Relaxed structures: MgPb3O4

Sheets with different numbers of (001) layers were taken from layered MgPb3O4, stacked as in the bulk. Indices refer to the conventional cell of the ordered crystal (I4mm). Each sheet stands free in vacuum, and its atoms and in-plane lattice relaxed.

A sheet of MgPb3O4 (I4mm), 1 layer, relaxed in rev-vdW-DF2 (VASP):
8
Lattice="5.6528 0 0 0 5.6528 0 0 0 15.3377" pbc="T T F"
Pb 2.826 0 6.485
Pb 0 2.826 6.485
O 1.436 1.436 7.692
O 4.217 1.436 7.692
O 1.436 4.217 7.692
O 4.217 4.217 7.692
Mg 2.826 2.826 8.072
Pb 0 0 8.865

A sheet of MgPb3O4 (I4mm), 2 layers, relaxed in rev-vdW-DF2 (VASP):
16
Lattice="5.6661 0 0 0 5.6661 0 0 0 20.1459" pbc="T T F"
Pb 2.833 0 6.426
Pb 0 2.833 6.426
O 1.442 1.442 7.627
O 4.224 1.442 7.627
O 1.442 4.224 7.627
O 4.224 4.224 7.627
Mg 2.833 2.833 8.028
Pb 0 0 8.786
Pb 2.833 0 11.363
Pb 0 2.833 11.363
O 1.394 1.394 12.565
O 4.272 1.394 12.565
O 1.394 4.272 12.565
O 4.272 4.272 12.565
Mg 0 0 12.926
Pb 2.833 2.833 13.735
